Magnetic moments of Sn2FeWO6 (C2/m)

The starting structure is that of Pb2CoWO6 (C2/m), with Co replaced by Fe, and Pb replaced by Sn.

Method
VASP relaxed the atoms and the lattice in PBE+U, with PBE PAW potentials (O, Fe_pv, Sn_d, W_sv), a 520 eV cutoff, Gaussian smearing of 0.05 eV, U = 5.3 eV on Fe d, U = 6.2 eV on W d and 5×5×3 k-points along the computed cell's own vectors. r2SCAN was run once at that geometry, with no U, from the same starting spins. The spins are collinear and spin–orbit coupling is left out, so no moment has an orbital part. An atom's moment is the part within a sphere round it, so the atoms' moments needn't add up to the cell's. In a test, such moments on V to Ni lay typically 0.2 to 0.4 μB from measured ordered moments. In a test, a search of spin orders like the one below ended with antiparallel spins for three in four known antiferromagnets, and with parallel ones for seven in eight ferromagnets.

Computing times, on virtual CPUs of a shared Intel Xeon server
Method | k-points | Work | Runs | Total CPU time
PBE+U (VASP) | 5×5×3 | 1 cell of 20 atoms, relaxed | 8 | 3.5 h
r2SCAN (VASP) | 5×5×3 | 1 cell of 20 atoms, fixed geometry | 1 | 58 min
A total includes any relaxation, mostly from another method's geometry, and further runs for band edges, spin states, other properties or references, whose cells and meshes can differ.

A machine-learned potential finds that the relaxed structure, once disturbed, distorts and gains about 12 meV per atom or more. The PBE+U formation energy is against the pure elements, each relaxed by the same method but with no U on Fe or W. It includes the fitted corrections of Wang et al. (2021) that the Materials Project uses: −0.687 eV for each O, −2.256 eV for each Fe and −4.438 eV for each W. In a test on known compounds, such values lay typically 0.05 eV per atom from measured enthalpies, and over 0.18 in one case of ten. It doesn't show whether the crystal is stable against other compounds.

Structure
The crystal is monoclinic (C2/m). Its 20-atom cell in JSON:
{"lattice_angstrom": [[4.8429, -2.849, -0.1921], [4.8429, 2.849, -0.1921], [2.7212, 0.0, 9.6488]], "species": ["O", "O", "O", "O", "O", "O", "O", "O", "O", "O", "O", "O", "Fe", "Fe", "Sn", "Sn", "Sn", "Sn", "W", "W"], "fractional": [[0.1661, 0.1661, 0.0944], [0.3339, 0.3339, 0.4056], [0.8656, 0.354, 0.333], [0.146, 0.6344, 0.167], [0.6344, 0.146, 0.167], [0.354, 0.8656, 0.333], [0.6661, 0.6661, 0.5944], [0.8339, 0.8339, 0.9056], [0.3656, 0.854, 0.833], [0.646, 0.1344, 0.667], [0.1344, 0.646, 0.667], [0.854, 0.3656, 0.833], [0.0, 0.0, 0.0], [0.5, 0.5, 0.5], [0.6024, 0.6024, 0.1475], [0.8976, 0.8976, 0.3525], [0.1024, 0.1024, 0.6475], [0.3976, 0.3976, 0.8525], [0.25, 0.25, 0.25], [0.75, 0.75, 0.75]]}

Spin moments in μB, in the same order of atoms:
PBE+U: 0.02 −0.02 −0.01 0.01 0.01 −0.01 −0.02 0.02 0.01 −0.01 −0.01 0.01 3.75 −3.75 0.00 0.00 0.00 0.00 0.00 0.00
r2SCAN: 0.04 −0.04 −0.03 0.03 0.03 −0.03 −0.04 0.04 0.03 −0.03 −0.03 0.03 3.67 −3.67 0.00 0.00 0.00 0.00 0.00 0.00

Results
Net spin moment of the 20-atom cell: PBE+U gives 0.00 μB, r2SCAN gives 0.00 μB
Formation energy: PBE+U gives −1.769 eV/atom
Volume: PBE+U gives 13.46 Å³ per atom

In PBE+U the state given has antiparallel spins that cancel, and a gap at the computed k-points. Its spins started with sizes of 5 μB on Fe. The cell was doubled to hold this order. The crystal was first relaxed from a start with parallel spins, and two other patterns of signs were then tried at that geometry. The lower lay 3 meV per atom of Fe below the first state, so it was relaxed in its turn and is the one given. The first had parallel spins, with a net moment of 8.00 μB for this cell. So small a difference leaves the true order open. The relaxation kept the symmetry of the atoms and their starting spins. Any distortions of under 0.02 Å were then averaged out.